Relaxed structures: SnSe

In SnSe, every Sn atom was replaced by Ge or Pb. Each began in the structure of SnSe, and the atoms and the lattice relaxed within its symmetry.

SnSe (Pnma), relaxed in LDA (VASP):
{"group": "Pnma", "cell": {"a": 11.37, "b": 4.124, "c": 4.311}, "sites": [["Se", "4c", 0.1427, 0.75, 0.5219], ["Sn", "4c", 0.1178, 0.25, 0.0911]]}

SnSe (Pnma), relaxed in BEEF-vdW (VASP):
{"group": "Pnma", "cell": {"a": 12.121, "b": 4.237, "c": 4.693}, "sites": [["Se", "4c", 0.1474, 0.75, 0.5231], ["Sn", "4c", 0.1253, 0.25, 0.1258]]}

PbSe (I4/mmm), relaxed in LDA (VASP):
{"group": "I4/mmm", "cell": {"a": 4.271, "c": 6.065}, "sites": [["Pb", "2b", 0, 0, 0.5], ["Se", "2a", 0, 0, 0]]}

PbSe (I4/mmm), relaxed in BEEF-vdW (VASP):
{"group": "I4/mmm", "cell": {"a": 4.435, "c": 6.292}, "sites": [["Pb", "2b", 0, 0, 0.5], ["Se", "2a", 0, 0, 0]]}

GeSe (Pnma), held on the lattice of SnSe, relaxed in r2SCAN+rVV10 (our DFT code):
{"group": "Pnma", "cell": {"a": 11.577, "b": 4.126, "c": 4.57}, "sites": [["Ge", "4c", 0.1367, 0.25, 0.1136], ["Se", "4c", 0.1516, 0.75, 0.4761]]}
